Relaxed structures: LaY2AlO6

In LaY2AlO6, one Y atom in 6 (site 1 of 2) was replaced by Sr or Bi. All runs used one cell of 30 atoms, in which the atoms and the lattice relaxed.

Sr substituting for Y (site 1 of 2) in LaY2AlO6 (R3), 1 in 6, spin-polarized, relaxed in r2SCAN (VASP):
30
Lattice="-5.6998 0 0 -2.8499 -4.9361 0 0 0 14.5366" pbc="T T T"
Al -2.85 -1.645 0.202
O -1.824 -3.059 1.141
O -4.587 -1.827 1.141
O -2.139 -0.05 1.141
Y 0 0 1.885
La -5.7 -3.291 2.95
O -3.523 -3.58 3.69
O -0.838 -1.261 3.69
O -4.189 -0.095 3.69
Y -2.85 -1.645 4.447
Al 0 0 4.982
O -2.072 -3.399 5.946
O -4.757 -1.442 5.946
O -1.72 -0.095 5.946
Y -5.7 -3.291 6.847
La -2.85 -1.645 7.663
O -6.203 -4.661 8.682
O -4.261 -3.042 8.682
O -6.635 -2.169 8.682
Sr 0 0 9.191
Al -5.7 -3.291 9.997
O -4.732 -4.667 10.936
O -7.376 -3.441 10.936
O -4.992 -1.764 10.936
Y -2.85 -1.645 11.63
La 0 0 12.552
O -3.629 -2.945 13.448
O -1.335 -1.671 13.448
O -3.585 -0.321 13.448
Y -5.7 -3.291 14.175

Sr substituting for Y (site 1 of 2) in LaY2AlO6 (R3), 1 in 6, spin-polarized, relaxed in PBEsol (VASP):
30
Lattice="-5.6776 0 0 -2.8388 -4.917 0 0 0 14.4483" pbc="T T T"
Al -2.839 -1.639 0.208
O -1.802 -3.052 1.144
O -4.581 -1.831 1.144
O -2.134 -0.034 1.144
Y 0 0 1.869
La -5.678 -3.278 2.929
O -3.505 -3.561 3.653
O -0.841 -1.254 3.653
O -4.171 -0.101 3.653
Y -2.839 -1.639 4.41
Al 0 0 4.949
O -2.061 -3.374 5.91
O -4.73 -1.445 5.91
O -1.725 -0.098 5.91
Y -5.678 -3.278 6.81
La -2.839 -1.639 7.603
O -6.177 -4.65 8.629
O -4.24 -3.025 8.629
O -6.616 -2.159 8.629
Sr 0 0 9.133
Al -5.678 -3.278 9.947
O -4.699 -4.655 10.886
O -7.359 -3.437 10.886
O -4.975 -1.742 10.886
Y -2.839 -1.639 11.557
La 0 0 12.471
O -3.616 -2.933 13.364
O -1.329 -1.665 13.364
O -3.571 -0.319 13.364
Y -5.678 -3.278 14.081

Bi substituting for Y (site 1 of 2) in LaY2AlO6 (R3), 1 in 6, relaxed in r2SCAN (VASP):
30
Lattice="-5.6753 0 0 -2.8376 -4.9149 0 0 0 14.6662" pbc="T T T"
Al -2.838 -1.638 0.166
O -1.85 -3.07 1.112
O -4.571 -1.778 1.112
O -2.092 -0.067 1.112
Y 0 0 1.944
La -5.675 -3.277 2.991
O -3.516 -3.559 3.723
O -0.835 -1.265 3.723
O -4.162 -0.091 3.723
Y -2.838 -1.638 4.531
Al 0 0 5.048
O -2.054 -3.374 5.979
O -4.733 -1.449 5.979
O -1.726 -0.092 5.979
Y -5.675 -3.277 6.915
La -2.838 -1.638 7.756
O -6.262 -4.635 8.759
O -4.206 -3.106 8.759
O -6.558 -2.089 8.759
Bi 0 0 9.476
Al -5.675 -3.277 10.03
O -4.63 -4.646 10.994
O -7.384 -3.498 10.994
O -5.012 -1.687 10.994
Y -2.838 -1.638 11.727
La 0 0 12.822
O -3.671 -2.888 13.516
O -1.339 -1.735 13.516
O -3.503 -0.292 13.516
Y -5.675 -3.277 14.341

Bi substituting for Y (site 1 of 2) in LaY2AlO6 (R3), 1 in 6, relaxed in PBEsol (VASP):
30
Lattice="-5.6553 0 0 -2.8277 -4.8977 0 0 0 14.5899" pbc="T T T"
Al -2.828 -1.633 0.178
O -1.826 -3.063 1.12
O -4.567 -1.784 1.12
O -2.09 -0.05 1.12
Y 0 0 1.935
La -5.655 -3.265 2.959
O -3.506 -3.544 3.7
O -0.833 -1.264 3.7
O -4.144 -0.09 3.7
Y -2.828 -1.633 4.503
Al 0 0 5.024
O -2.053 -3.347 5.96
O -4.699 -1.446 5.96
O -1.73 -0.105 5.96
Y -5.655 -3.265 6.867
La -2.828 -1.633 7.71
O -6.256 -4.613 8.696
O -4.188 -3.112 8.696
O -6.522 -2.071 8.696
Bi 0 0 9.411
Al -5.655 -3.265 9.982
O -4.622 -4.64 10.946
O -7.363 -3.473 10.946
O -4.981 -1.682 10.946
Y -2.828 -1.633 11.676
La 0 0 12.731
O -3.655 -2.886 13.449
O -1.329 -1.722 13.449
O -3.5 -0.29 13.449
Y -5.655 -3.265 14.257
